Relaxed structures from a DFT study of Ga on Al's site in AlAs (F-43m); neutral

They can include metastable forms, forms that only their symmetry keeps from distorting, and reference structures, such as a clean host or a free molecule. Many lattices were held, and may come from another functional.

A supercell with the defect (31 Al, 32 As and 1 Ga atoms), relaxed in r2SCAN:
64
Lattice="0 11.3537 0 -11.3537 0 0 0 0 11.3537" pbc="T T T"
Al -5.676 0 0
Ga 0 0 0
Al -2.838 2.838 0.001
Al -5.676 5.677 0
Al 0 5.677 0
Al -8.515 8.516 0.001
As -9.933 1.421 1.422
As -4.259 1.419 1.42
As -7.097 4.257 1.42
As -1.42 4.258 1.42
As -9.935 7.095 1.42
As -4.258 7.096 1.42
As -7.096 9.934 1.42
As -1.422 9.932 1.422
Al -2.838 0.002 2.838
Al -5.677 2.839 2.838
Al -0.001 2.838 2.838
Al -8.515 5.677 2.838
Al -2.838 5.677 2.838
Al -11.352 8.516 2.838
Al -5.676 8.516 2.838
Al -8.515 11.352 2.838
As -7.097 1.419 4.258
As -1.42 1.419 4.259
As -9.935 4.257 4.258
As -4.258 4.257 4.258
As -7.096 7.096 4.258
As -1.42 7.096 4.258
As -9.935 9.934 4.259
As -4.258 9.934 4.258
Al -5.676 0 5.676
Al 0 0 5.676
Al -8.515 2.839 5.676
Al -2.838 2.839 5.677
Al -5.676 5.677 5.676
Al 0 5.677 5.676
Al -8.515 8.516 5.677
Al -2.838 8.516 5.676
As -9.935 1.419 7.096
As -4.258 1.419 7.097
As -7.096 4.257 7.096
As -1.42 4.257 7.097
As -9.935 7.096 7.097
As -4.258 7.096 7.096
As -7.097 9.934 7.097
As -1.42 9.934 7.096
Al -8.515 0.002 8.515
Al -11.352 2.838 8.515
Al -5.676 2.839 8.515
Al -8.515 5.677 8.515
Al -2.838 5.677 8.515
Al -5.677 8.515 8.515
Al -0.001 8.516 8.515
Al -2.838 11.352 8.515
As -7.096 1.419 9.935
As -1.422 1.421 9.933
As -9.935 4.258 9.935
As -4.258 4.257 9.935
As -7.097 7.096 9.935
As -1.42 7.095 9.935
As -9.933 9.932 9.933
As -4.259 9.934 9.935
Al -8.515 2.838 11.352
Al -2.838 8.516 11.351

A supercell with the defect (107 Al, 108 As and 1 Ga atoms), relaxed in r2SCAN:
216
Lattice="0 17.0306 0 -17.0306 0 0 0 0 17.0306" pbc="T T T"
Al -11.354 0 0
Al -5.677 0 0
Ga 0 -0.001 0
Al -8.515 2.838 0
Al -2.838 2.838 0.002
Al -11.354 5.677 0
Al -5.676 5.677 0
Al 0 5.677 0
Al -14.192 8.515 0
Al -8.515 8.515 0
Al -2.838 8.515 0
Al -11.354 11.354 0
Al -5.677 11.354 0
Al 0 11.354 0
Al -14.192 14.193 0.002
Al -8.515 14.192 0
As -15.609 1.421 1.421
As -9.935 1.419 1.419
As -4.258 1.419 1.419
As -12.774 4.257 1.419
As -7.096 4.258 1.419
As -1.42 4.258 1.42
As -15.612 7.096 1.419
As -9.935 7.096 1.419
As -4.258 7.096 1.419
As -12.773 9.934 1.419
As -7.096 9.934 1.419
As -1.419 9.934 1.419
As -15.611 12.772 1.419
As -9.935 12.773 1.419
As -4.257 12.773 1.419
As -12.773 15.611 1.42
As -7.096 15.611 1.419
As -1.422 15.609 1.422
Al -14.193 -0.002 2.838
Al -8.515 0 2.838
Al -2.838 0.002 2.838
Al -11.354 2.838 2.838
Al -5.677 2.839 2.839
Al -0.002 2.838 2.838
Al -14.192 5.677 2.838
Al -8.515 5.677 2.838
Al -2.839 5.677 2.839
Al -11.354 8.515 2.838
Al -5.677 8.515 2.838
Al 0 8.515 2.838
Al -14.192 11.354 2.839
Al -8.515 11.354 2.838
Al -2.838 11.354 2.838
Al -17.029 14.193 2.838
Al -11.353 14.192 2.839
Al -5.677 14.192 2.838
As -12.774 1.419 4.257
As -7.096 1.419 4.258
As -1.419 1.419 4.258
As -15.611 4.257 4.257
As -9.935 4.257 4.258
As -4.258 4.258 4.258
As -12.773 7.096 4.258
As -7.096 7.096 4.258
As -1.419 7.096 4.258
As -15.612 9.934 4.258
As -9.935 9.934 4.258
As -4.258 9.934 4.258
As -12.773 12.773 4.258
As -7.096 12.773 4.258
As -1.419 12.773 4.257
As -15.611 15.611 4.258
As -9.935 15.611 4.258
As -4.257 15.611 4.257
Al -11.354 0 5.676
Al -5.677 0 5.677
Al 0 0 5.677
Al -14.192 2.838 5.677
Al -8.515 2.839 5.677
Al -2.839 2.839 5.677
Al -11.354 5.677 5.677
Al -5.677 5.677 5.677
Al 0 5.677 5.676
Al -14.192 8.515 5.677
Al -8.515 8.515 5.677
Al -2.838 8.515 5.677
Al -11.354 11.354 5.677
Al -5.677 11.354 5.677
Al 0 11.354 5.677
Al -14.192 14.192 5.677
Al -8.515 14.192 5.677
Al -2.838 14.192 5.677
As -15.612 1.419 7.096
As -9.935 1.419 7.096
As -4.258 1.419 7.096
As -12.773 4.257 7.096
As -7.096 4.258 7.096
As -1.419 4.258 7.096
As -15.612 7.096 7.096
As -9.935 7.096 7.096
As -4.258 7.096 7.096
As -12.773 9.934 7.096
As -7.096 9.934 7.096
As -1.419 9.934 7.096
As -15.612 12.773 7.096
As -9.935 12.773 7.096
As -4.258 12.773 7.096
As -12.773 15.611 7.096
As -7.096 15.611 7.096
As -1.419 15.611 7.096
Al -14.192 0 8.515
Al -8.515 0 8.515
Al -2.838 0 8.515
Al -11.354 2.839 8.515
Al -5.677 2.839 8.515
Al 0 2.838 8.515
Al -14.192 5.677 8.515
Al -8.515 5.677 8.515
Al -2.838 5.677 8.515
Al -11.354 8.515 8.515
Al -5.677 8.515 8.515
Al 0 8.515 8.515
Al -14.192 11.354 8.515
Al -8.515 11.354 8.515
Al -2.838 11.354 8.515
Al -11.354 14.192 8.515
Al -5.677 14.192 8.515
Al 0 14.192 8.515
As -12.773 1.419 9.935
As -7.096 1.419 9.935
As -1.419 1.419 9.935
As -15.612 4.258 9.935
As -9.935 4.258 9.935
As -4.258 4.257 9.935
As -12.773 7.096 9.935
As -7.096 7.096 9.935
As -1.419 7.096 9.935
As -15.612 9.935 9.935
As -9.935 9.934 9.935
As -4.258 9.934 9.935
As -12.773 12.773 9.935
As -7.096 12.773 9.935
As -1.419 12.773 9.935
As -15.612 15.611 9.935
As -9.935 15.611 9.935
As -4.258 15.611 9.935
Al -11.354 0 11.354
Al -5.676 0 11.354
Al 0 0 11.354
Al -14.192 2.839 11.353
Al -8.515 2.839 11.354
Al -2.838 2.838 11.354
Al -11.353 5.677 11.353
Al -5.677 5.677 11.354
Al 0 5.677 11.354
Al -14.192 8.515 11.354
Al -8.515 8.515 11.354
Al -2.838 8.515 11.354
Al -11.354 11.354 11.354
Al -5.677 11.354 11.354
Al 0 11.354 11.354
Al -14.192 14.192 11.354
Al -8.515 14.192 11.354
Al -2.839 14.192 11.353
As -15.611 1.419 12.772
As -9.935 1.419 12.773
As -4.257 1.419 12.774
As -12.773 4.258 12.773
As -7.096 4.257 12.773
As -1.419 4.257 12.774
As -15.612 7.096 12.773
As -9.935 7.096 12.773
As -4.258 7.096 12.773
As -12.773 9.934 12.773
As -7.096 9.934 12.773
As -1.419 9.934 12.773
As -15.611 12.774 12.774
As -9.935 12.773 12.773
As -4.258 12.773 12.773
As -12.774 15.611 12.774
As -7.096 15.611 12.773
As -1.42 15.611 12.773
Al -14.192 0.002 14.192
Al -8.515 0 14.192
Al -2.838 -0.002 14.192
Al -17.028 2.838 14.192
Al -11.353 2.839 14.192
Al -5.677 2.838 14.192
Al -14.192 5.677 14.192
Al -8.515 5.677 14.192
Al -2.838 5.677 14.192
Al -11.354 8.515 14.192
Al -5.677 8.515 14.192
Al 0 8.515 14.192
Al -14.192 11.354 14.192
Al -8.515 11.354 14.192
Al -2.839 11.354 14.192
Al -11.354 14.192 14.192
Al -5.677 14.192 14.192
Al -0.002 14.193 14.192
As -12.772 1.419 15.611
As -7.096 1.419 15.612
As -1.421 1.421 15.609
As -15.611 4.258 15.611
As -9.935 4.258 15.612
As -4.257 4.257 15.611
As -12.773 7.096 15.612
As -7.096 7.096 15.612
As -1.419 7.096 15.612
As -15.612 9.934 15.612
As -9.935 9.935 15.612
As -4.258 9.934 15.612
As -12.774 12.774 15.611
As -7.096 12.773 15.612
As -1.419 12.772 15.611
As -15.609 15.609 15.609
As -9.935 15.611 15.612
As -4.258 15.611 15.611
Al -14.193 2.838 17.028
Al -2.838 14.192 17.029

A supercell with the defect (31 Al, 32 As and 1 Ga atoms), relaxed in HSE06 with r2SCAN's correction to the forces for the k-mesh:
64
Lattice="0 11.3524 0 -11.3524 0 0 0 0 11.3524" pbc="T T T"
Al -5.676 0 0
Ga 0 0.001 -0.001
Al -2.838 2.839 0.001
Al -5.676 5.677 0
Al 0 5.677 0
Al -8.514 8.514 0.001
As -9.931 1.421 1.423
As -4.258 1.419 1.42
As -7.096 4.257 1.42
As -1.42 4.257 1.42
As -9.934 7.094 1.42
As -4.257 7.095 1.42
As -7.095 9.933 1.42
As -1.422 9.93 1.422
Al -8.514 -0.001 2.838
Al -2.838 0.002 2.838
Al -5.676 2.839 2.838
Al -0.001 2.839 2.838
Al -8.514 5.677 2.838
Al -2.838 5.677 2.838
Al -11.351 8.515 2.838
Al -5.676 8.515 2.838
As -7.096 1.419 4.257
As -1.42 1.419 4.258
As -9.934 4.257 4.258
As -4.258 4.257 4.258
As -7.096 7.095 4.258
As -1.42 7.095 4.257
As -9.934 9.933 4.258
As -4.257 9.933 4.257
Al -5.676 0 5.676
Al 0 0 5.676
Al -8.514 2.839 5.676
Al -2.838 2.839 5.676
Al -5.676 5.677 5.676
Al 0 5.677 5.676
Al -8.514 8.515 5.676
Al -2.838 8.515 5.676
As -9.934 1.419 7.096
As -4.258 1.419 7.096
As -7.096 4.257 7.096
As -1.42 4.257 7.096
As -9.934 7.095 7.096
As -4.258 7.095 7.096
As -7.096 9.933 7.096
As -1.42 9.933 7.095
Al -8.514 0.001 8.514
Al -2.838 -0.001 8.513
Al -11.351 2.839 8.514
Al -5.676 2.839 8.514
Al -8.514 5.677 8.514
Al -2.838 5.677 8.514
Al -5.676 8.515 8.514
Al -0.001 8.514 8.514
As -7.095 1.419 9.934
As -1.423 1.422 9.931
As -9.934 4.257 9.934
As -4.258 4.257 9.934
As -7.096 7.095 9.934
As -1.42 7.094 9.934
As -9.931 9.93 9.931
As -4.258 9.933 9.934
Al -8.514 2.839 11.351
Al -2.838 8.515 11.351

A supercell with the defect (31 Al, 32 As and 1 Ga atoms), relaxed in PBEsol with r2SCAN's correction to the forces for the k-mesh:
64
Lattice="0 11.3638 0 -11.3638 0 0 0 0 11.3638" pbc="T T T"
Al -5.681 0 0
Ga 0 0 -0.001
Al -2.84 2.84 0.001
Al -5.682 5.682 0
Al 0.001 5.682 0
Al -8.523 8.524 0.001
As -9.945 1.419 1.42
As -4.262 1.42 1.421
As -7.104 4.26 1.421
As -1.421 4.261 1.421
As -9.944 7.101 1.421
As -4.261 7.103 1.421
As -7.102 9.943 1.421
As -1.42 9.944 1.42
Al -8.524 -0.001 2.839
Al -2.839 0.002 2.839
Al -5.682 2.842 2.841
Al -0.001 2.84 2.839
Al -8.522 5.682 2.841
Al -2.841 5.683 2.841
Al -11.362 8.524 2.839
Al -5.681 8.523 2.841
As -7.104 1.42 4.261
As -1.421 1.42 4.262
As -9.944 4.26 4.261
As -4.262 4.261 4.262
As -7.103 7.102 4.262
As -1.421 7.103 4.261
As -9.944 9.943 4.262
As -4.261 9.943 4.261
Al -5.682 0.001 5.681
Al 0.001 0 5.681
Al -8.522 2.842 5.681
Al -2.841 2.842 5.682
Al -5.681 5.682 5.681
Al 0.001 5.682 5.681
Al -8.522 8.523 5.682
Al -2.841 8.523 5.681
As -9.944 1.42 7.102
As -4.261 1.42 7.104
As -7.103 4.261 7.103
As -1.421 4.26 7.104
As -9.944 7.103 7.104
As -4.262 7.102 7.103
As -7.104 9.943 7.104
As -1.421 9.943 7.102
Al -8.524 0.002 8.524
Al -2.84 -0.001 8.523
Al -11.362 2.84 8.523
Al -5.681 2.842 8.522
Al -8.522 5.683 8.522
Al -2.841 5.682 8.522
Al -5.682 8.523 8.522
Al -0.001 8.524 8.523
As -7.102 1.42 9.944
As -1.42 1.419 9.944
As -9.944 4.261 9.944
As -4.261 4.26 9.944
As -7.104 7.103 9.944
As -1.421 7.101 9.944
As -9.945 9.944 9.945
As -4.262 9.943 9.944
Al -8.524 2.84 11.362
Al -2.839 8.524 11.362
